Crystal record: CaCoNiSi2 (Imma)

This crystal was built from CaCoNiSi2 (I-4m2) by rearranging the Co and Ni atoms into a pattern of space group Imma.

How was it computed?
Our DFT code relaxed the cell in r2SCAN, with our DFT code's soft PAW datasets, plane waves to 500 eV, Gaussian smearing of 0.1 eV. That geometry also served for the hybrid HSE06 (our DFT code). A copy was also relaxed with PBEsol (our DFT code) and the machine-learned potential SevenNet-0.

Computing times, on virtual CPUs of a shared AMD EPYC server
Method | k-points | One run
r2SCAN (our DFT code) | 6×6×6 | 2.4 min on 2 CPUs
r2SCAN (VASP) | 6×6×6 | not given
PBEsol (our DFT code) | 6×6×6 | 83 s on 2 CPUs
TASK (VASP) | 6×6×6 | not given
SCAN (VASP) | 6×6×6 | not given
HSE06 (our DFT code) | 6×6×6 | 2.7 min on 16 CPUs
SevenNet-0 | n/a | under 1 s on 1 CPU
One run is the wall time to compute the 20-atom cell from scratch, at fixed geometry with those k-points, plus any analysis of its bands, orbitals and charges, which differs between methods.

The properties listed below are for a state with no moment on Co or Ni. HSE06 tends to make a metal's bands too wide and its moments too large, so a GGA is often nearer to measurement. The density of states is a broadened average over interpolated bands, and can be 20% or more from the value at the Fermi level itself.

What does the calculation predict?
Method | Formation energy (eV/atom) | Volume per atom (Å³) | Bulk modulus (GPa) | Density of states within 0.4 eV of E_F (states/eV per atom)
r2SCAN | −0.597 | 14.89 | n/a | 0.56
HSE06 | n/a | n/a | n/a | 0.34
PBEsol | −0.679 | 14.65 | n/a | 0.61
SevenNet-0 | −0.654 | 15.17 | 108 | n/a

It has no band gap in r2SCAN. It has none in HSE06 either.

What is known of its stability?
At 0 K, SevenNet-0 finds no imaginary vibration in a supercell of 80 atoms. In r2SCAN another ordering, of space group I-4, lies 6 meV/atom lower.

Where are the atoms?
data_CaCoNiSi2
_symmetry_space_group_name_H-M 'Imma'
_symmetry_Int_Tables_number 74
_cell_length_a 5.518
_cell_length_b 19.693
_cell_length_c 5.483
_cell_angle_alpha 90
_cell_angle_beta 90
_cell_angle_gamma 90
loop_
_atom_site_label
_atom_site_fract_x
_atom_site_fract_y
_atom_site_fract_z
Si1 0 0.065 0.4951
Si2 0 0.1849 0.0064
Ca1 0 0 0
Ca2 0 0.25 0.5033
Co1 0.25 0.1248 0.25
Ni1 0.25 0.1252 0.75